Computed properties of WMoC (R3m)

The starting structure is that of Mo2N (R-3m), with N replaced by C and half of the Mo replaced by W in one ordered arrangement.

Method
We optimised the atoms and lattice with plane-wave PBEsol in VASP, keeping the symmetry. For comparison we relaxed it with the machine-learned potential PET-MAD-S 1.6.

Computing times, on virtual CPUs of a shared server
Method | k-points | One run
PBEsol (VASP) | 16×16×16 | 83 s on 1 CPU
r2SCAN (VASP) | 16×16×16 | 2.5 min on 2 CPUs
PET-MAD-S 1.6 | n/a | under 1 s on 1 CPU
One run is the wall time to compute the 3-atom cell from scratch, at fixed geometry with those k-points, plus any analysis of its bands, orbitals and charges, which differs between methods.

The formation energy's elemental references include diamond-cubic C. The plasma energy is the unscreened one, from the bands' slopes on the Fermi surface, which was sampled on a fine grid of its own, and not on the k-mesh. It is not the plasmon's energy, which is shifted by transitions between bands. Among metals that have been measured, Drude fits to optical data mostly come within 10% of such values for simple and noble metals. They are up to about 40% lower for transition metals and their compounds, and lower still for strongly correlated ones. The mean over directions is a root mean square. Spin-orbit coupling can matter with W: in tests on metals with 5d elements, it lowered the plasma energy by 5% typically and 17% at most. The product ρλ of resistivity and mean free path follows from the Fermi surface alone, which was sampled on a fine grid of its own, and not on the k-mesh. It assumes one mean free path λ for all electrons, and gives neither ρ nor λ by itself. The smaller it is, the less resistivity a thin film's or wire's surfaces add. As a guide to real films it is rough: among metals that have been measured, fits to resistivity against thickness match it for some, and are larger for most, at times tenfold. The mean over directions is a harmonic one, and can be far from the value in any one direction: here the values in the basal plane and along c differ by a factor of up to 1.6. Spin-orbit coupling can matter with W: in tests on W and Pt, it raised ρλ by 10 to 25%.

Structure
The crystal is trigonal (R3m). Its primitive cell in POSCAR format:
WMoC
1.0
-2.9587 0 0
1.4794 -2.5623 0
1.4794 0.8541 4.8326
C Mo W
1 1 1
Direct
0.9992 0.9996 0.9988
0.496 0.248 0.7439
0.5048 0.7524 0.2573

Stability
At 0 K, PET-MAD-S 1.6 finds no imaginary vibration in a supercell of 24 atoms.

Properties
Property | Method and value
Formation energy (eV/atom) | PBEsol gives −0.091, PET-MAD-S 1.6 gives −0.074
Volume per atom (Å³) | PBEsol gives 12.21, PET-MAD-S 1.6 gives 12.26
Drude plasma energy (mean over directions), in eV | PBEsol gives 6.23
Resistivity times mean free path, ρλ (mean over directions), in 10⁻¹⁶ Ω m² | PBEsol gives 8.31

It has no band gap in PBEsol, and the states at the Fermi level are mainly Mo d and W d.